Relaxed structures: AlAgCu2

The amount of Au in AlAgCu2 was varied, by putting it in place of one Ag atom in cells of 32 and 16 atoms. In each cell the atoms and the lattice relaxed.

AlAgCu2 (P2/m), relaxed in PBE (VASP):
{"group": "P2/m", "cell": {"a": 4.579, "b": 2.829, "c": 4.619, "beta": 107.49}, "sites": [["Ag", "1f", 0, 0.5, 0.5], ["Al", "1a", 0, 0, 0], ["Cu", "1e", 0.5, 0.5, 0], ["Cu", "1g", 0.5, 0, 0.5]]}

Au substituting for Ag in AlAgCu2 (P2/m), 12.5% Au, relaxed in PBE (VASP):
{"group": "C2/m", "cell": {"a": 11.005, "b": 11.596, "c": 8.995, "beta": 127.35}, "sites": [["Ag", "2a", 0, 0, 0], ["Ag", "2b", 0, 0.5, 0], ["Ag", "2c", 0, 0, 0.5], ["Ag", "4g", 0, 0.25, 0], ["Ag", "4h", 0, 0.2483, 0.5], ["Al", "8j", 0.2485, 0.3757, 0.7489], ["Al", "8j", 0.2498, 0.3747, 0.2499], ["Au", "2d", 0, 0.5, 0.5], ["Cu", "4e", 0.25, 0.25, 0], ["Cu", "4f", 0.25, 0.25, 0.5], ["Cu", "4i", 0.2473, 0, 0.9957], ["Cu", "4i", 0.249, 0.5, 0.4976], ["Cu", "8j", 0.0006, 0.3746, 0.7506], ["Cu", "8j", 0.002, 0.1249, 0.2511]]}

Au substituting for Ag in AlAgCu2 (P2/m), 25% Au, relaxed in PBE (VASP):
{"group": "C2/m", "cell": {"a": 11.023, "b": 5.796, "c": 7.149, "beta": 90.3}, "sites": [["Ag", "2c", 0, 0, 0.5], ["Ag", "4i", 0.2493, 0.5, 0.0002], ["Al", "8j", 0.124, 0.2508, 0.2508], ["Au", "2d", 0, 0.5, 0.5], ["Cu", "2a", 0, 0, 0], ["Cu", "2b", 0, 0.5, 0], ["Cu", "4i", 0.2498, 0.5, 0.5033], ["Cu", "8j", 0.126, 0.2481, 0.7496]]}

Au substituting for Ag in AlAgCu2 (P2/m), 25% Au, relaxed in PBEsol (SIESTA):
{"group": "C2/m", "cell": {"a": 10.947, "b": 5.724, "c": 6.975, "beta": 90.29}, "sites": [["Ag", "2c", 0, 0, 0.5], ["Ag", "4i", 0.2494, 0.5, 0.0001], ["Al", "8j", 0.1244, 0.2503, 0.2504], ["Au", "2d", 0, 0.5, 0.5], ["Cu", "2a", 0, 0, 0], ["Cu", "2b", 0, 0.5, 0], ["Cu", "4i", 0.2497, 0.5, 0.5028], ["Cu", "8j", 0.1259, 0.2481, 0.75]]}
